Al5P4As (Cm)

This crystal was modelled from In5P4As (Cm; itself made from InP by substitution) by replacing In by Al.

Method
r2SCAN: meta-GGA DFT (VASP), gave the structure
HSE06@PBE: hybrid DFT (GPAW), at the r2SCAN geometry
PBEsol: plane-wave DFT (VASP), relaxed for itself
PET-OMAD-S: machine-learned potential, relaxed for itself

Computing times, on virtual CPUs of a shared Intel Xeon server
Method | k-points | One run
r2SCAN (VASP) | 8×8×8 | not given
r2SCAN (GPAW) | 8×8×8 | 12 min on 8 CPUs
PBEsol (VASP) | 8×8×8 | not given
SCAN (GPAW) | 8×8×8 | 19 min on 6 CPUs
HSE06@PBE (GPAW) | 4×4×4 | 13 min on 2 CPUs
PET-OMAD-S | n/a | under 1 s on 1 CPU
One run is the wall time to compute the 10-atom cell from scratch, at fixed geometry with those k-points, plus any analysis of its bands, orbitals and charges, which differs between methods.

The formation energy's elemental references include orthorhombic P.

Properties
Property | Method and value
Band gap (eV) | r2SCAN gives 1.82, HSE06@PBE gives 2.19, PBEsol gives 1.35
Formation energy (eV/atom) | r2SCAN gives −0.722, PBEsol gives −0.544, PET-OMAD-S gives −0.539
Volume per atom (Å³) | r2SCAN gives 20.93, PBEsol gives 20.93, PET-OMAD-S gives 20.91
Bulk modulus (GPa) | PET-OMAD-S gives 79
Harmonic-mean hole mass (m_e) | r2SCAN gives 0.38, PBEsol gives 0.36

In r2SCAN the gap is indirect; the valence edge is mainly P p and As p; the conduction edge is mainly Al p and P s.

Stability
At 0 K, PET-OMAD-S finds no imaginary vibration in a supercell of 40 atoms.

Structure
The crystal is monoclinic, Cm (No. 8), with a = 12.926 Å, b = 3.898 Å, c = 9.547 Å, β = 119.5°. Its sites are P 2a (0.7985, 0, 0.449), 2a (0.4016, 0, 0.852), 2a (0.9989, 0, 0.246), 2a (0.2016, 0, 0.054); As 2a (0.5994, 0, 0.649); Al 2a (0.0010, 0, 0.999), 2a (0.5987, 0, 0.393), 2a (0.2046, 0, 0.808), 2a (0.8010, 0, 0.201), 2a (0.3947, 0, 0.599).